Relaxed structures: Fe

Films of Fe with (111) faces were cut to different thicknesses. Each has the bulk's composition, and bare surfaces. The in-plane lattice was held at the bulk's, and all atoms relaxed.

The (111) surface of Fe (Im-3m), 4.8 Å film, spin-polarized, relaxed in PBEsol (Quantum ESPRESSO):
6
Lattice="3.9471 0 0 -1.9735 3.4183 0 0 0 17.0235" pbc="T T F"
Fe 1.974 1.139 6.612
Fe 0 2.279 7.346
Fe 0 0 8.013
Fe 1.974 1.139 9.01
Fe 0 2.279 9.678
Fe 0 0 10.412

The (111) surface of Fe (Im-3m), 9.7 Å film, spin-polarized, relaxed in PBEsol (Quantum ESPRESSO):
12
Lattice="3.9471 0 0 -1.9735 3.4183 0 0 0 21.8518" pbc="T T F"
Fe 1.974 1.139 6.585
Fe 0 2.279 7.368
Fe 0 0 8.022
Fe 1.974 1.139 8.919
Fe 0 2.279 9.717
Fe 0 0 10.522
Fe 1.974 1.139 11.33
Fe 0 2.279 12.134
Fe 0 0 12.932
Fe 1.974 1.139 13.83
Fe 0 2.279 14.484
Fe 0 0 15.266

The (111) surface of Fe (Im-3m), 12.1 Å film, spin-polarized, relaxed in PBEsol (Quantum ESPRESSO):
15
Lattice="3.9471 0 0 -1.9735 3.4183 0 0 0 24.2659" pbc="T T F"
Fe 1.974 1.139 6.582
Fe 0 2.279 7.346
Fe 0 0 8.007
Fe 1.974 1.139 8.911
Fe 0 2.279 9.715
Fe 0 0 10.521
Fe 1.974 1.139 11.328
Fe 0 2.279 12.133
Fe 0 0 12.938
Fe 1.974 1.139 13.745
Fe 0 2.279 14.551
Fe 0 0 15.355
Fe 1.974 1.139 16.259
Fe 0 2.279 16.92
Fe 0 0 17.684
